Relaxed structures: Sr2Ca2Sb2O

One point defect at a time was put into Sr2Ca2Sb2O: O vacancy; Sr-on-Ca antisite (14-fold site); Sr vacancy (10-fold site). The perfect cell has 35 atoms. Its lattice was held, and the atoms relaxed.

A neutral O vacancy in Sr2Ca2Sb2O (Imm2), 35-atom cell, relaxed in PBEsol:
34
Lattice="-9.4638 4.8275 0 -4.7319 -9.655 0 7.0978 2.4137 8.4191" pbc="T T T"
Ca -7.095 -4.818 0.048
Ca -2.488 -4.835 0.011
Ca -6.975 0.008 0.011
Ca -2.369 -0.009 0.048
Ca -11.83 -4.827 0.052
O -9.466 -4.811 0.276
O -4.759 -4.832 0.273
O -4.704 0.004 0.273
O 0.003 -0.017 0.276
Sb -2.354 -7.215 2.236
Sb -7.115 -2.383 2.242
Sb -2.349 -2.445 2.242
Sb -7.11 2.388 2.236
Sb -2.366 2.414 2.242
Ca -9.466 -4.81 2.663
Ca -4.747 -4.831 2.678
Ca -4.716 0.004 2.678
Ca 0.003 -0.018 2.663
Ca -9.464 0 2.868
Sr -7.086 -2.43 5.417
Sr -2.378 -2.398 5.417
Sr 2.365 -2.406 5.404
Sr -2.366 2.414 5.396
Sr 2.367 2.406 5.404
Sb -4.712 -4.82 6.036
Sb -4.752 -0.008 6.036
Sb 0.012 -0.012 6.032
Sb -4.744 4.839 6.032
Sb 0 -4.827 6.064
Sr 2.351 -4.85 8.389
Sr -2.351 -4.805 8.389
Sr -2.366 -0.016 8.359
Sr 2.366 0 8.391
Sr -2.366 4.843 8.359

A neutral Sr-on-Ca antisite (14-fold site) in Sr2Ca2Sb2O (Imm2), 35-atom cell, relaxed in PBEsol:
35
Lattice="-9.4638 4.8275 0 -4.7319 -9.655 0 7.0978 2.4137 8.4191" pbc="T T T"
Ca -11.827 -4.814 0.044
Ca -7.119 -4.832 0.048
Sr -2.366 -4.827 0.017
Ca -7.077 0.004 0.048
Ca -2.369 -0.014 0.044
O -9.476 -4.825 0.268
O -4.828 -4.828 0.31
O -9.368 0.001 0.31
O -4.72 -0.002 0.268
O 0 0 0.263
Sb -2.371 -7.274 2.269
Sb -7.098 -2.414 2.268
Sb -2.361 -2.381 2.269
Sb -7.083 2.423 2.251
Sb -2.381 2.404 2.251
Ca -9.475 -4.828 2.662
Ca -4.783 -4.827 2.672
Ca -9.412 -0.001 2.672
Ca -4.72 0 2.662
Ca 0 0 2.658
Sr -7.098 -2.414 5.434
Sr -2.37 -2.415 5.428
Sr 2.34 -2.411 5.401
Sr -2.34 2.411 5.401
Sr 2.37 2.415 5.428
Sb -4.73 -4.828 6.033
Sb -0.002 -4.827 6.033
Sb -4.733 -0.015 6.015
Sb 0 0 6.033
Sb -4.73 4.842 6.015
Sr -2.366 -4.827 8.378
Sr 2.341 -4.834 8.388
Sr -2.345 -0.003 8.391
Sr 2.345 0.003 8.391
Sr -2.341 4.834 8.388

A neutral Sr vacancy (10-fold site) in Sr2Ca2Sb2O (Imm2), 35-atom cell, spin-polarized, relaxed in PBEsol:
34
Lattice="-9.4638 4.8275 0 -4.7319 -9.655 0 7.0978 2.4137 8.4191" pbc="T T T"
Ca -11.83 -4.827 0.04
Ca -7.085 -4.821 0.045
Ca -11.811 -0.009 0.02
Ca -7.116 0.009 0.02
Ca -2.379 -0.006 0.045
O -9.449 -4.792 0.247
O -0.014 -0.035 0.247
O -4.707 -4.839 0.279
O -4.756 0.012 0.279
O -9.464 0 0.416
Sb -2.354 -7.255 2.248
Sb -7.11 2.427 2.248
Sb -7.107 -2.41 2.255
Sb -2.357 -2.418 2.255
Sb -2.366 2.414 2.296
Ca -9.433 -4.81 2.647
Ca -0.031 -0.018 2.647
Ca -4.749 -4.867 2.672
Ca -9.464 0 2.666
Ca -4.715 0.039 2.672
Sr 2.429 -2.431 5.441
Sr 2.303 2.431 5.441
Sr -7.119 -2.442 5.45
Sr -2.345 -2.386 5.45
Sb -4.677 -4.76 6.036
Sb 0 -4.827 6.046
Sb -4.787 -0.067 6.036
Sb 0.073 -0.068 6.031
Sb -4.805 4.895 6.031
Sr -2.36 0.058 8.279
Sr -2.372 4.77 8.279
Sr -2.354 -4.809 8.401
Sr 2.354 -4.846 8.401
Sr 2.366 0 8.414
